Relaxed structures: Pd6Cu5Ge

Films of Pd6Cu5Ge with (010) faces were cut to different thicknesses. Each has the bulk's composition, and bare surfaces. Indices refer to the conventional cell of the ordered crystal (Cmmm). The in-plane lattice was held at the bulk's, and all atoms relaxed.

Pd6Cu5Ge (Cmmm), relaxed in PBEsol:
{"group": "Cmmm", "cell": {"a": 4.208, "b": 12.63, "c": 5.934}, "sites": [["Cu", "2b", 0, 0.5, 0], ["Cu", "4i", 0, 0.1686, 0], ["Cu", "4j", 0, 0.1734, 0.5], ["Ge", "2c", 0, 0.5, 0.5], ["Pd", "4k", 0, 0, 0.2559], ["Pd", "8n", 0, 0.337, 0.251]]}

The (010) surface of Pd6Cu5Ge (Cmmm), 6.3 Å film, relaxed in r2SCAN:
12
Lattice="5.9642 0 0 0 4.2337 0 0 0 17.3797" pbc="T T F"
Cu 2.982 2.117 6.457
Cu 0 2.117 6.61
Pd 1.526 0 6.67
Pd 4.438 0 6.67
Cu 0 0 8.69
Ge 2.982 0 8.69
Pd 1.541 2.117 8.69
Pd 4.423 2.117 8.69
Pd 1.526 0 10.71
Pd 4.438 0 10.71
Cu 0 2.117 10.77
Cu 2.982 2.117 10.923

The (010) surface of Pd6Cu5Ge (Cmmm), 6.3 Å film, relaxed in PBEsol:
12
Lattice="5.9338 0 0 0 4.2084 0 0 0 17.3797" pbc="T T F"
Cu 2.967 2.104 6.471
Cu 0 2.104 6.616
Pd 1.517 0 6.681
Pd 4.417 0 6.681
Cu 0 0 8.69
Ge 2.967 0 8.69
Pd 1.53 2.104 8.69
Pd 4.404 2.104 8.69
Pd 1.517 0 10.698
Pd 4.417 0 10.698
Cu 0 2.104 10.764
Cu 2.967 2.104 10.908

The (010) surface of Pd6Cu5Ge (Cmmm), 12.6 Å film, relaxed in r2SCAN:
24
Lattice="5.9642 0 0 0 4.2337 0 0 0 23.6946" pbc="T T F"
Cu 2.982 2.117 6.43
Cu 0 2.117 6.576
Pd 1.53 0 6.652
Pd 4.434 0 6.652
Cu 0 0 8.664
Ge 2.982 0 8.684
Pd 1.535 2.117 8.661
Pd 4.429 2.117 8.661
Pd 1.494 0 10.741
Pd 4.47 0 10.741
Cu 0 2.117 10.803
Cu 2.982 2.117 10.876
Cu 2.982 0 12.819
Cu 0 0 12.891
Pd 1.494 2.117 12.953
Pd 4.47 2.117 12.953
Pd 1.535 0 15.034
Pd 4.429 0 15.034
Cu 0 2.117 15.031
Ge 2.982 2.117 15.011
Pd 1.53 2.117 17.043
Pd 4.434 2.117 17.043
Cu 0 0 17.119
Cu 2.982 0 17.265

The (010) surface of Pd6Cu5Ge (Cmmm), 12.6 Å film, relaxed in PBEsol:
24
Lattice="5.9338 0 0 0 4.2084 0 0 0 23.6946" pbc="T T F"
Cu 2.967 2.104 6.464
Cu 0 2.104 6.6
Pd 1.52 0 6.689
Pd 4.414 0 6.689
Cu 0 0 8.692
Ge 2.967 0 8.713
Pd 1.525 2.104 8.678
Pd 4.408 2.104 8.678
Pd 1.485 0 10.758
Pd 4.449 0 10.758
Cu 0 2.104 10.801
Cu 2.967 2.104 10.873
Cu 2.967 0 12.821
Cu 0 0 12.894
Pd 1.485 2.104 12.937
Pd 4.449 2.104 12.937
Pd 1.525 0 15.017
Pd 4.408 0 15.017
Cu 0 2.104 15.003
Ge 2.967 2.104 14.981
Pd 1.52 2.104 17.005
Pd 4.414 2.104 17.005
Cu 0 0 17.094
Cu 2.967 0 17.231

The (010) surface of Pd6Cu5Ge (Cmmm), 18.9 Å film, relaxed in r2SCAN:
36
Lattice="5.9642 0 0 0 4.2337 0 0 0 30.0096" pbc="T T F"
Cu 2.982 2.117 6.415
Pd 1.527 0 6.633
Pd 4.437 0 6.633
Cu 0 2.117 6.553
Cu 0 0 8.644
Pd 1.532 2.117 8.642
Pd 4.432 2.117 8.642
Ge 2.982 0 8.66
Pd 1.497 0 10.718
Pd 4.468 0 10.718
Cu 0 2.117 10.788
Cu 2.982 2.117 10.854
Cu 2.982 0 12.795
Cu 0 0 12.859
Pd 1.497 2.117 12.934
Pd 4.468 2.117 12.934
Pd 1.53 0 15.005
Pd 4.434 0 15.005
Cu 0 2.117 15.005
Ge 2.982 2.117 15.005
Pd 1.497 2.117 17.075
Pd 4.468 2.117 17.075
Cu 0 0 17.151
Cu 2.982 0 17.214
Cu 0 2.117 19.222
Cu 2.982 2.117 19.155
Pd 1.497 0 19.292
Pd 4.468 0 19.292
Ge 2.982 0 21.35
Cu 0 0 21.366
Pd 1.532 2.117 21.367
Pd 4.432 2.117 21.367
Pd 1.527 0 23.377
Pd 4.437 0 23.377
Cu 0 2.117 23.457
Cu 2.982 2.117 23.595

The (010) surface of Pd6Cu5Ge (Cmmm), 18.9 Å film, relaxed in PBEsol:
36
Lattice="5.9338 0 0 0 4.2084 0 0 0 30.0096" pbc="T T F"
Cu 2.967 2.104 6.465
Cu 0 2.104 6.598
Pd 1.518 0 6.686
Pd 4.416 0 6.686
Cu 0 0 8.688
Ge 2.967 0 8.705
Pd 1.523 2.104 8.68
Pd 4.411 2.104 8.68
Pd 1.488 0 10.751
Pd 4.446 0 10.751
Cu 0 2.104 10.808
Cu 2.967 2.104 10.874
Cu 2.967 0 12.814
Cu 0 0 12.877
Pd 1.488 2.104 12.943
Pd 4.446 2.104 12.943
Pd 1.521 0 15.005
Pd 4.413 0 15.005
Cu 0 2.104 15.005
Ge 2.967 2.104 15.005
Cu 0 0 17.133
Pd 1.488 2.104 17.066
Pd 4.446 2.104 17.066
Cu 2.967 0 17.195
Cu 2.967 2.104 19.135
Cu 0 2.104 19.201
Pd 1.488 0 19.258
Pd 4.446 0 19.258
Cu 0 0 21.322
Ge 2.967 0 21.304
Pd 1.523 2.104 21.33
Pd 4.411 2.104 21.33
Pd 1.518 0 23.323
Pd 4.416 0 23.323
Cu 0 2.104 23.412
Cu 2.967 2.104 23.544
